RbLiPb2Cl6 (P4/mmm)

This crystal was modelled from CsLiPb2Cl6 (P4/mmm; itself made from CsPbI3 by substitution) by replacing Cs by Rb.

How was it computed?
Structure relaxed by LDA in the program Quantum ESPRESSO. Also run on that structure: the hybrid HSE06@PBE (GPAW). Relaxed separately: the machine-learned potential PET-MAD-S 1.6.

Computing times, on virtual CPUs of a shared server
Method | k-points | One run
LDA (Quantum ESPRESSO) | 5×5×2 | 4 min on 2 CPUs
LAK (VASP) | 5×5×2 | not given
HSE06@PBE (GPAW) | 3×3×1 | not given
PET-MAD-S 1.6 | n/a | under 1 s on 1 CPU
One run is the wall time to compute the 10-atom cell from scratch, at fixed geometry with those k-points, plus any analysis of its bands, orbitals and charges, which differs between methods.

A machine-learned potential finds that this structure, once disturbed, distorts and gains at least 172 meV per atom. Spin-orbit coupling is left out of the properties listed below, though the crystal holds Pb.

Where are the atoms?
data_RbLiPb2Cl6
_symmetry_space_group_name_H-M 'P4/mmm'
_symmetry_Int_Tables_number 123
_cell_length_a 5.493
_cell_length_b 5.493
_cell_length_c 11.016
_cell_angle_alpha 90
_cell_angle_beta 90
_cell_angle_gamma 90
loop_
_atom_site_label
_atom_site_fract_x
_atom_site_fract_y
_atom_site_fract_z
Li1 0.5 0.5 0.5
Cl1 0 0.5 0.2549
Cl2 0 0 0
Cl3 0 0 0.5
Rb1 0.5 0.5 0
Pb1 0 0 0.2511

Pb has 6 Cl at 2.74 to 2.77 Å.

What does the calculation predict?
Property | LDA | HSE06@PBE | PET-MAD-S 1.6
Band gap (eV) | 1.46 | 2.10 | n/a
Formation energy (eV/atom) | −1.376 | n/a | −1.485
Volume per atom (Å³) | 33.24 | n/a | 35.95

In LDA the gap is indirect; the valence edge is mainly Cl p and Pb s.

What is known of its stability?
At 0 K, PET-MAD-S 1.6 finds it unstable, with imaginary vibration at the zone centre (down to 165i cm⁻¹).